Computed properties of BaPd2AsSb (I4/mmm)

The starting structure is a calculated one, made by putting other elements into a structure from the Materials Project or the Crystallography Open Database and relaxing it with the learned potential PET-OMat.

How was it computed?
r2SCAN: meta-GGA DFT (VASP), gave the structure
PBEsol: plane-wave DFT (VASP), relaxed for itself
PET-OMAD-S: machine-learned potential, relaxed for itself

Computing times, on virtual CPUs of a shared AMD EPYC server
Method | k-points | One run
r2SCAN (VASP) | 7×7×7 | 4.7 min on 2 CPUs
PBEsol (VASP) | 7×7×7 | 4.6 min on 1 CPU
LAK (VASP) | 7×7×7 | 12 min on 1 CPU
PET-OMAD-S | n/a | under 1 s on 1 CPU
One run is the wall time to compute the 10-atom cell from scratch, at fixed geometry with those k-points, plus any analysis of its bands, orbitals and charges, which differs between methods.

The density of states is a broadened average over interpolated bands, and can be 20% or more from the value at the Fermi level itself. The k-mesh alone can make changes of about 3% in the density of states, so its trend here is hardly resolved.

Where are the atoms?
The crystal is tetragonal (I4/mmm). Its primitive cell in extended XYZ format, in Å:
10
Lattice="0 -3.2993 -3.2993 0 -3.2993 3.2993 -10.5978 0 -3.2993" pbc="T T T"
As -5.299 -4.949 -1.65
As -5.299 -1.65 -1.65
Pd 0 -1.65 -1.65
Pd 0 -1.65 1.65
Pd -4.276 -3.299 0
Pd -6.322 -3.299 -3.299
Sb -1.492 -3.299 0
Sb -9.105 -3.299 -3.299
Ba -7.837 -3.299 0
Ba -2.761 -3.299 -3.299

What does the calculation predict?
Formation energy (eV/atom): r2SCAN gives −0.866, PBEsol gives −0.811, PET-OMAD-S gives −0.783
Volume per atom (Å³): r2SCAN gives 23.07, PBEsol gives 22.20, PET-OMAD-S gives 22.31
Bulk modulus (GPa): PET-OMAD-S gives 82
Density of states at E_F (states/eV per atom): r2SCAN gives 0.40, PBEsol gives 0.46

It has no band gap in r2SCAN.

What is known of its stability?
At 0 K, PET-OMAD-S finds no imaginary vibration in a supercell of 40 atoms.